Relaxed structures: YPtP

In YPtP, every Y atom was replaced by Sc, Sr, La or Lu. Each began in the structure of YPtP, and the atoms and the lattice relaxed within its symmetry.

YPtP (P-6m2), relaxed in mBEEF (VASP):
{"group": "P-6m2", "cell": {"a": 4.075, "c": 3.932}, "sites": [["P", "1f", "2/3", "1/3", 0.5], ["Pt", "1d", "1/3", "2/3", 0.5], ["Y", "1a", 0, 0, 0]]}

ScPtP (P-6m2), unstable to distortion according to a learned potential, relaxed in PBEsol (VASP):
{"group": "P-6m2", "cell": {"a": 4.018, "c": 3.538}, "sites": [["P", "1f", "2/3", "1/3", 0.5], ["Pt", "1d", "1/3", "2/3", 0.5], ["Sc", "1a", 0, 0, 0]]}

ScPtP (P-6m2), unstable to distortion according to a learned potential, relaxed in mBEEF (VASP):
{"group": "P-6m2", "cell": {"a": 3.995, "c": 3.652}, "sites": [["P", "1f", "2/3", "1/3", 0.5], ["Pt", "1d", "1/3", "2/3", 0.5], ["Sc", "1a", 0, 0, 0]]}

ScPtP (P-6m2), unstable to distortion according to a learned potential, relaxed in r2SCAN+SOC (our DFT code):
{"group": "P-6m2", "cell": {"a": 4.013, "c": 3.639}, "sites": [["P", "1f", "2/3", "1/3", 0.5], ["Pt", "1d", "1/3", "2/3", 0.5], ["Sc", "1a", 0, 0, 0]]}

ScPtP (P-6m2), unstable to distortion according to a learned potential, relaxed in HSE06 (our DFT code):
{"group": "P-6m2", "cell": {"a": 4.013, "c": 3.628}, "sites": [["P", "1f", "2/3", "1/3", 0.5], ["Pt", "1d", "1/3", "2/3", 0.5], ["Sc", "1a", 0, 0, 0]]}

SrPtP (P-6m2), relaxed in r2SCAN+SOC (our DFT code):
{"group": "P-6m2", "cell": {"a": 4.092, "c": 4.541}, "sites": [["P", "1f", "2/3", "1/3", 0.5], ["Pt", "1d", "1/3", "2/3", 0.5], ["Sr", "1a", 0, 0, 0]]}

SrPtP (P-6m2), relaxed in HSE06 (our DFT code):
{"group": "P-6m2", "cell": {"a": 4.095, "c": 4.525}, "sites": [["P", "1f", "2/3", "1/3", 0.5], ["Pt", "1d", "1/3", "2/3", 0.5], ["Sr", "1a", 0, 0, 0]]}

LaPtP (P-6m2), relaxed in mBEEF (VASP):
{"group": "P-6m2", "cell": {"a": 4.191, "c": 4.107}, "sites": [["La", "1a", 0, 0, 0], ["P", "1f", "2/3", "1/3", 0.5], ["Pt", "1d", "1/3", "2/3", 0.5]]}

LaPtP (P-6m2), relaxed in r2SCAN+SOC (our DFT code):
{"group": "P-6m2", "cell": {"a": 4.218, "c": 4.125}, "sites": [["La", "1a", 0, 0, 0], ["P", "1f", "2/3", "1/3", 0.5], ["Pt", "1d", "1/3", "2/3", 0.5]]}

LaPtP (P-6m2), relaxed in HSE06 (our DFT code):
{"group": "P-6m2", "cell": {"a": 4.229, "c": 4.063}, "sites": [["La", "1a", 0, 0, 0], ["P", "1f", "2/3", "1/3", 0.5], ["Pt", "1d", "1/3", "2/3", 0.5]]}

LuPtP (P-6m2), relaxed in HSE06 (our DFT code):
{"group": "P-6m2", "cell": {"a": 4.063, "c": 3.835}, "sites": [["Lu", "1a", 0, 0, 0], ["P", "1f", "2/3", "1/3", 0.5], ["Pt", "1d", "1/3", "2/3", 0.5]]}

LuPtP (P-6m2), held on the lattice of YPtP, relaxed in r2SCAN (our DFT code):
{"group": "P-6m2", "cell": {"a": 4.101, "c": 3.918}, "sites": [["Lu", "1a", 0, 0, 0], ["P", "1f", "2/3", "1/3", 0.5], ["Pt", "1d", "1/3", "2/3", 0.5]]}

LuPtP (P-6m2), held on the lattice of YPtP, relaxed in PBEsol (VASP):
{"group": "P-6m2", "cell": {"a": 4.081, "c": 3.853}, "sites": [["Lu", "1a", 0, 0, 0], ["P", "1f", "2/3", "1/3", 0.5], ["Pt", "1d", "1/3", "2/3", 0.5]]}

LuPtP (P-6m2), held on the lattice of YPtP, relaxed in mBEEF (VASP):
{"group": "P-6m2", "cell": {"a": 4.075, "c": 3.931}, "sites": [["Lu", "1a", 0, 0, 0], ["P", "1f", "2/3", "1/3", 0.5], ["Pt", "1d", "1/3", "2/3", 0.5]]}

LuPtP (P-6m2), held on the lattice of YPtP, relaxed in r2SCAN+SOC (our DFT code):
{"group": "P-6m2", "cell": {"a": 4.094, "c": 3.923}, "sites": [["Lu", "1a", 0, 0, 0], ["P", "1f", "2/3", "1/3", 0.5], ["Pt", "1d", "1/3", "2/3", 0.5]]}

LuPtP (P-6m2), held on the lattice of YPtP, relaxed in HSE06 (our DFT code):
{"group": "P-6m2", "cell": {"a": 4.092, "c": 3.912}, "sites": [["Lu", "1a", 0, 0, 0], ["P", "1f", "2/3", "1/3", 0.5], ["Pt", "1d", "1/3", "2/3", 0.5]]}
